Relaxed structures: LiRuO3

Films of LiRuO3 with (001) faces were cut to different thicknesses. Each has the bulk's composition, and bare surfaces. Indices refer to the conventional cell of the ordered crystal (P21/m). The in-plane lattice was held at the bulk's, and all atoms relaxed.

LiRuO3 (P21/m), relaxed in r2SCAN+rVV10:
{"group": "P2_1/m", "cell": {"a": 5.406, "b": 3.002, "c": 6.915, "beta": 95.12}, "sites": [["Li", "2e", 0.119, 0.75, 0.3723], ["O", "2e", 0.0973, 0.75, 0.6627], ["O", "2e", 0.3194, 0.25, 0.9815], ["O", "2e", 0.4501, 0.75, 0.3067], ["Ru", "2e", 0.3917, 0.75, 0.8062]]}

The (001) surface of LiRuO3 (P21/m), 7.1 Å film, relaxed in r2SCAN:
10
Lattice="5.4182 0 0 0 3.0082 0 0 0 19.6832" pbc="T T F"
O 3.727 2.256 6.564
Ru 3.1 0.752 7.572
O 1.973 2.256 8.156
O 4.378 0.752 8.829
Li 0.212 2.256 8.888
Li 4.272 0.752 10.796
O 0.105 2.256 10.854
O 2.51 0.752 11.527
Ru 1.384 2.256 12.111
O 0.756 0.752 13.119

The (001) surface of LiRuO3 (P21/m), 7.1 Å film, relaxed in PBEsol:
10
Lattice="5.4136 0 0 0 3.0047 0 0 0 19.6832" pbc="T T F"
O 3.743 2.254 6.569
Ru 3.11 0.751 7.564
O 1.989 2.254 8.14
O 4.382 0.751 8.835
Li 0.221 2.254 8.884
Li 4.259 0.751 10.8
O 0.098 2.254 10.848
O 2.49 0.751 11.543
Ru 1.369 2.254 12.119
O 0.736 0.751 13.115

The (001) surface of LiRuO3 (P21/m), 7.1 Å film, relaxed in r2SCAN+rVV10:
10
Lattice="5.4046 0 0 0 3.0023 0 0 0 19.6832" pbc="T T F"
O 3.712 2.252 6.576
Ru 3.084 0.751 7.586
O 1.958 2.252 8.171
O 4.364 0.751 8.839
Li 0.202 2.252 8.887
Li 4.27 0.751 10.796
O 0.108 2.252 10.844
O 2.514 0.751 11.512
Ru 1.388 2.252 12.097
O 0.76 0.751 13.107

The (001) surface of LiRuO3 (P21/m), 14.2 Å film, relaxed in r2SCAN:
20
Lattice="5.4182 0 0 0 3.0082 0 0 0 26.7801" pbc="T T F"
O 3.637 2.256 6.56
Ru 3.068 0.752 7.601
O 1.943 2.256 8.202
O 4.397 0.752 8.792
Li 0.208 2.256 8.975
Li 4.175 0.752 10.788
O 5.358 2.256 10.958
O 2.354 0.752 11.291
Ru 1.395 2.256 12.027
O 0.825 0.752 13.201
O 2.723 2.256 13.579
Ru 2.153 0.752 14.753
O 1.194 2.256 15.489
O 3.608 0.752 15.822
Li 4.791 2.256 15.993
Li 3.34 0.752 17.805
O 4.569 2.256 17.988
O 1.605 0.752 18.578
Ru 0.48 2.256 19.179
O 5.33 0.752 20.22

The (001) surface of LiRuO3 (P21/m), 14.2 Å film, relaxed in PBEsol:
20
Lattice="5.4136 0 0 0 3.0047 0 0 0 26.7801" pbc="T T F"
O 3.724 2.254 6.532
Ru 3.149 0.751 7.562
O 2.04 2.254 8.169
O 4.476 0.751 8.765
Li 0.289 2.254 8.94
Li 4.224 0.751 10.749
O 0.002 2.254 10.92
O 2.409 0.751 11.317
Ru 1.436 2.254 12.022
O 0.838 0.751 13.172
O 2.707 2.254 13.608
Ru 2.109 0.751 14.758
O 1.136 2.254 15.463
O 3.543 0.751 15.86
Li 4.735 2.254 16.031
Li 3.256 0.751 17.84
O 4.483 2.254 18.015
O 1.505 0.751 18.611
Ru 0.396 2.254 19.218
O 5.235 0.751 20.248

The (001) surface of LiRuO3 (P21/m), 14.2 Å film, relaxed in r2SCAN+rVV10:
20
Lattice="5.4046 0 0 0 3.0023 0 0 0 26.7801" pbc="T T F"
O 3.474 2.252 6.7
Ru 2.922 0.751 7.753
O 1.801 2.252 8.363
O 4.268 0.751 8.919
Li 0.073 2.252 9.13
Li 3.998 0.751 10.908
O 5.144 2.252 11.108
O 2.158 0.751 11.254
Ru 1.265 2.252 12.069
O 0.803 0.751 13.292
O 2.736 2.252 13.488
Ru 2.274 0.751 14.711
O 1.381 2.252 15.526
O 3.8 0.751 15.672
Li 4.946 2.252 15.872
Li 3.466 0.751 17.65
O 4.675 2.252 17.861
O 1.738 0.751 18.417
Ru 0.617 2.252 19.028
O 0.065 0.751 20.08

The (001) surface of LiRuO3 (P21/m), 21.3 Å film, relaxed in r2SCAN:
30
Lattice="5.4182 0 0 0 3.0082 0 0 0 33.877" pbc="T T F"
O 3.585 2.256 6.575
Ru 3.015 0.752 7.617
O 1.887 2.256 8.214
O 4.34 0.752 8.809
Li 0.155 2.256 8.995
Li 4.123 0.752 10.809
O 5.305 2.256 10.974
O 2.3 0.752 11.308
Ru 1.341 2.256 12.045
O 0.771 0.752 13.218
O 2.67 2.256 13.594
Ru 2.101 0.752 14.771
O 1.137 2.256 15.502
O 3.559 0.752 15.827
Li 4.735 2.256 16.047
Li 3.296 0.752 17.83
O 4.473 2.256 18.05
O 1.476 0.752 18.375
Ru 0.512 2.256 19.106
O 5.361 0.752 20.283
O 1.842 2.256 20.659
Ru 1.272 0.752 21.833
O 0.313 2.256 22.569
O 2.726 0.752 22.903
Li 3.909 2.256 23.068
Li 2.458 0.752 24.882
O 3.691 2.256 25.068
O 0.726 0.752 25.663
Ru 5.016 2.256 26.26
O 4.447 0.752 27.302

The (001) surface of LiRuO3 (P21/m), 21.3 Å film, relaxed in PBEsol:
30
Lattice="5.4136 0 0 0 3.0047 0 0 0 33.877" pbc="T T F"
O 3.736 2.254 6.525
Ru 3.163 0.751 7.557
O 2.05 2.254 8.159
O 4.488 0.751 8.759
Li 0.306 2.254 8.943
Li 4.233 0.751 10.749
O 0.008 2.254 10.915
O 2.415 0.751 11.307
Ru 1.444 2.254 12.016
O 0.851 0.751 13.167
O 2.721 2.254 13.594
Ru 2.129 0.751 14.748
O 1.155 2.254 15.454
O 3.57 0.751 15.834
Li 4.752 2.254 16.051
Li 3.273 0.751 17.826
O 4.455 2.254 18.043
O 1.456 0.751 18.423
Ru 0.482 2.254 19.129
O 5.304 0.751 20.284
O 1.76 2.254 20.71
Ru 1.167 0.751 21.861
O 0.195 2.254 22.57
O 2.603 0.751 22.962
Li 3.792 2.254 23.128
Li 2.305 0.751 24.934
O 3.536 2.254 25.118
O 0.56 0.751 25.718
Ru 4.861 2.254 26.32
O 4.289 0.751 27.352

The (001) surface of LiRuO3 (P21/m), 21.3 Å film, relaxed in r2SCAN+rVV10:
30
Lattice="5.4046 0 0 0 3.0023 0 0 0 33.877" pbc="T T F"
O 3.34 2.252 6.787
Ru 2.787 0.751 7.84
O 1.667 2.252 8.452
O 4.13 0.751 9.009
Li 5.343 2.252 9.218
Li 3.872 0.751 11.001
O 5.021 2.252 11.187
O 2.036 0.751 11.371
Ru 1.129 2.252 12.17
O 0.642 0.751 13.381
O 2.571 2.252 13.618
Ru 2.079 0.751 14.833
O 1.159 2.252 15.615
O 3.587 0.751 15.813
Li 4.732 2.252 16.062
Li 3.279 0.751 17.815
O 4.424 2.252 18.064
O 1.447 0.751 18.262
Ru 0.527 2.252 19.044
O 0.035 0.751 20.259
O 1.965 2.252 20.496
Ru 1.477 0.751 21.707
O 0.57 2.252 22.506
O 2.99 0.751 22.69
Li 4.139 2.252 22.876
Li 2.668 0.751 24.659
O 3.881 2.252 24.868
O 0.939 0.751 25.425
Ru 5.224 2.252 26.037
O 4.671 0.751 27.09
